Relaxed structures: CdGe2Br6

In CdGe2Br6, every Cd atom was replaced by Mg or Hg. Each began in the structure of CdGe2Br6, and the atoms and the lattice relaxed within its symmetry.

MgGe2Br6 (P-3m1), held on the lattice of CdGe2Br6, relaxed in rVV10:
{"group": "P-3m1", "cell": {"a": 4.054, "c": 18.865}, "sites": [["Br", "2c", 0, 0, 0.2434], ["Br", "2d", "1/3", "2/3", 0.0771], ["Br", "2d", "1/3", "2/3", 0.5817], ["Ge", "2d", "1/3", "2/3", 0.3308], ["Mg", "1a", 0, 0, 0]]}
